Relaxed structures: GdScO3

In GdScO3, every Gd atom was replaced by Y, La or Bi. Each began in the structure of GdScO3, and the atoms and the lattice relaxed within its symmetry.

YScO3 (Pmm2), unstable to distortion according to a learned potential, relaxed in PBE (VASP):
{"group": "Pmm2", "cell": {"a": 3.507, "b": 3.81, "c": 5.34}, "sites": [["O", "1a", 0, 0, 0.0136], ["O", "1a", 0, 0, 0.518], ["O", "1d", 0.5, 0.5, 0.9598], ["Sc", "1c", 0.5, 0, 0.7944], ["Y", "1b", 0, 0.5, 0.2142]]}

BiScO3 (Pmm2), unstable to distortion according to a learned potential, relaxed in PBE (VASP):
{"group": "Pmm2", "cell": {"a": 3.332, "b": 4.089, "c": 5.632}, "sites": [["Bi", "1b", 0, 0.5, 0.1977], ["O", "1a", 0, 0, 0.0384], ["O", "1a", 0, 0, 0.5616], ["O", "1d", 0.5, 0.5, 0.9266], ["Sc", "1c", 0.5, 0, 0.7757]]}

LaScO3 (Pmm2), held on the lattice of GdScO3, relaxed in PBE (VASP):
{"group": "Pmm2", "cell": {"a": 3.476, "b": 3.879, "c": 5.375}, "sites": [["La", "1b", 0, 0.5, 0.2327], ["O", "1a", 0, 0, 0.0185], ["O", "1a", 0, 0, 0.5307], ["O", "1d", 0.5, 0.5, 0.9272], ["Sc", "1c", 0.5, 0, 0.7908]]}
